BaCa2V6O15 (P1)

The starting structure is that of BaTi2O5 (C2), with Ti replaced by V, and the Ba on one of its sites replaced by Ca.

Method
VASP relaxed the atoms and the lattice in PBE+U, with PBE PAW potentials (O, Ca_pv, V_pv, Ba_sv_GW), a 520 eV cutoff, Gaussian smearing of 0.05 eV, U = 3.25 eV on V d and 6×6×3 k-points along the computed cell's own vectors. r2SCAN was run once at that geometry, with no U, from the same starting spins. The spins are collinear and spin–orbit coupling is left out, so no moment has an orbital part. An atom's moment is the part within a sphere round it, so the atoms' moments needn't add up to the cell's. In a test, such moments on V to Ni lay typically 0.2 to 0.4 μB from measured ordered moments. In a test, a search of spin orders like the one below ended with antiparallel spins for three in four known antiferromagnets, and with parallel ones for seven in eight ferromagnets.

Computing times, on virtual CPUs of a shared server
Method | k-points | Work | Runs | Total CPU time
PBE+U (VASP) | 6×6×3 | 1 cell of 24 atoms, relaxed | 16 | 36 h
r2SCAN (VASP) | 6×6×3 | 1 cell of 24 atoms, fixed geometry | 1 | 5.7 h
A total includes any relaxation, mostly from another method's geometry, and further runs for band edges, spin states, other properties or references, whose cells and meshes can differ.

The PBE+U formation energy is against the pure elements, each relaxed by the same method but with no U on V. It includes the fitted corrections of Wang et al. (2021) that the Materials Project uses: −0.687 eV for each O and −1.700 eV for each V. In a test on known compounds, such values lay typically 0.05 eV per atom from measured enthalpies, and over 0.18 in one case of ten. It doesn't show whether the crystal is stable against other compounds.

Structure
The crystal is triclinic, P1 (No. 1), with a = 3.849 Å, b = 8.498 Å, c = 9.472 Å, α = 80.2°, β = 90.0°, γ = 76.9°. These and the sites are of the conventional cell, and the computed one has 24 atoms.

Element | Site | Position | Spin moment in PBE+U (μB) | Spin moment in r2SCAN (μB)
O | 1a | 0.1966, 0.5869, 0.9003 | 0.06 | 0.06
O | 1a | 0.7265, 0.5223, 0.3945 | 0.00 | 0.00
O | 1a | 0.3142, 0.3483, 0.3314 | 0.01 | 0.00
O | 1a | 0.1469, 0.6836, 0.1700 | −0.01 | −0.01
O | 1a | 0.9701, 0.0360, 0.0042 | 0.01 | 0.01
O | 1a | 0.6618, 0.6531, 0.6699 | 0.00 | −0.01
O | 1a | 0.8259, 0.3220, 0.8203 | 0.01 | 0.02
O | 1a | 0.7912, 0.3979, 0.1037 | −0.06 | −0.06
O | 1a | 0.5346, 0.9079, 0.1970 | −0.06 | −0.07
O | 1a | 0.9374, 0.1040, 0.3010 | −0.01 | −0.02
O | 1a | 0.4430, 0.0904, 0.7961 | 0.06 | 0.06
O | 1a | 0.0974, 0.7844, 0.4143 | 0.06 | 0.07
O | 1a | 0.2454, 0.4839, 0.5984 | 0.00 | 0.00
O | 1a | 0.8796, 0.2178, 0.5807 | −0.05 | −0.06
O | 1a | 0.0437, 0.8910, 0.7099 | 0.01 | 0.02
Ca | 1a | 0.3599, 0.2783, 0.9758 | 0.01 | 0.01
Ca | 1a | 0.6504, 0.6867, 0.0317 | −0.01 | −0.01
V | 1a | 0.0658, 0.9206, 0.2000 | 1.01 | 1.00
V | 1a | 0.1553, 0.6652, 0.7203 | −1.01 | −0.93
V | 1a | 0.8226, 0.3298, 0.2857 | 1.01 | 0.94
V | 1a | 0.1950, 0.5848, 0.3710 | −1.00 | −0.97
V | 1a | 0.9792, 0.0880, 0.7972 | −1.01 | −1.00
V | 1a | 0.7767, 0.4199, 0.6228 | 0.99 | 0.96
Ba | 1a | 0.4955, 0.9970, 0.5038 | 0.00 | 0.00

Results
Net spin moment of the 24-atom cell: PBE+U gives 0.00 μB, r2SCAN gives 0.00 μB
Formation energy: PBE+U gives −2.737 eV/atom
Volume: PBE+U gives 12.38 Å³ per atom

In PBE+U the state given has antiparallel spins that cancel, and a gap at the computed k-points. Its spins started with sizes of 3 μB on V. The crystal was first relaxed from a start with parallel spins, and two other patterns of signs were then tried at that geometry. The lower lay 5 meV per atom of V below the first state, so it was relaxed in its turn and is the one given. The first had parallel spins, with a net moment of 6.00 μB for this cell. So small a difference leaves the true order open. The relaxation kept the symmetry of the atoms and their starting spins. Any distortions of under 0.02 Å were then averaged out. The crystal started in the space group C2 and ended in P1. That change may belong to this one state at 0 K, and need not be seen in a sample.